Computed properties of MgWO4 (Cmcm)

MgWO4 was derived from MgCrO4 (Cmcm) by replacing Cr by W.

The geometry is from PBEsol (VASP, 520 eV cutoff) under symmetry constraints. Single-point runs followed with the hybrid r2SCAN0 (VASP). Values from the machine-learned potential SevenNet-0 follow a separate relaxation.

Computing times, on virtual CPUs of a shared server
Method | k-points | One run
PBEsol (VASP) | 6×6×4 | 3.5 min on 1 CPU
LAK (VASP) | 6×6×4 | 6.3 min on 2 CPUs
r2SCAN0 (VASP) | 3×3×3 | 9.7 min on 4 CPUs
SevenNet-0 | n/a | under 1 s on 1 CPU
One run is the wall time to compute the 12-atom cell from scratch, at fixed geometry with those k-points, plus any analysis of its bands, orbitals and charges, which differs between methods.

Spin-orbit coupling is left out of the properties listed below, though the crystal holds W.

The crystal is orthorhombic (Cmcm). Its primitive cell in fractional coordinates:
a, b, c = 5.196, 5.196, 6.376 Å; α, β, γ = 90°, 90°, 112.53°
O 0.7357 0.7826 0.75
O 0.2643 0.2174 0.25
O 0.7826 0.7357 0.25
O 0.2174 0.2643 0.75
O 0.2356 0.7644 0.9727
O 0.7644 0.2356 0.4727
O 0.7644 0.2356 0.0273
O 0.2356 0.7644 0.5273
Mg 0 0 0
Mg 0 0 0.5
W 0.3562 0.6438 0.75
W 0.6438 0.3562 0.25

Mg has 6 O at 2.04 to 2.12 Å; W has 4 O at 1.76 to 1.82 Å.

Band gap (eV): PBEsol gives 4.62, r2SCAN0 gives 7.23
Formation energy (eV/atom): PBEsol gives −2.430
Volume per atom (Å³): PBEsol gives 13.25, SevenNet-0 gives 14.01
Bulk modulus (GPa): PBEsol gives 62, SevenNet-0 gives 48
Harmonic-mean hole mass (m_e): PBEsol gives 1.42
Shear modulus (GPa): PBEsol gives 41, SevenNet-0 gives 33

In PBEsol the gap is nearly direct; the valence edge is mainly O p; the conduction edge is mainly W d and O p.

A sample of this composition has been made, with a cell that fits P2/c (Ruiz-Fuertes et al., 2010).

At 0 K, PBEsol finds no imaginary vibration at the zone centre.